Relaxed structures: Re4Fe2PtNi3

In Re4Fe2PtNi3, every Ni atom was replaced by Co or Pd. Each began in the structure of Re4Fe2PtNi3, and the atoms and the lattice relaxed within its symmetry.

Re4Fe2PtPd3 (P4mm), held on the lattice of Re4Fe2PtNi3, spin-polarized, relaxed in PBEsol:
{"group": "P4mm", "cell": {"a": 3.068, "c": 13.405}, "sites": [["Fe", "1b", 0.5, 0.5, 0.3023], ["Fe", "1b", 0.5, 0.5, 0.4954], ["Pd", "1b", 0.5, 0.5, 0.1098], ["Pd", "1b", 0.5, 0.5, 0.6895], ["Pd", "1b", 0.5, 0.5, 0.9034], ["Pt", "1a", 0, 0, 0.7976], ["Re", "1a", 0, 0, 0.0052], ["Re", "1a", 0, 0, 0.2121], ["Re", "1a", 0, 0, 0.4003], ["Re", "1a", 0, 0, 0.5844]]}
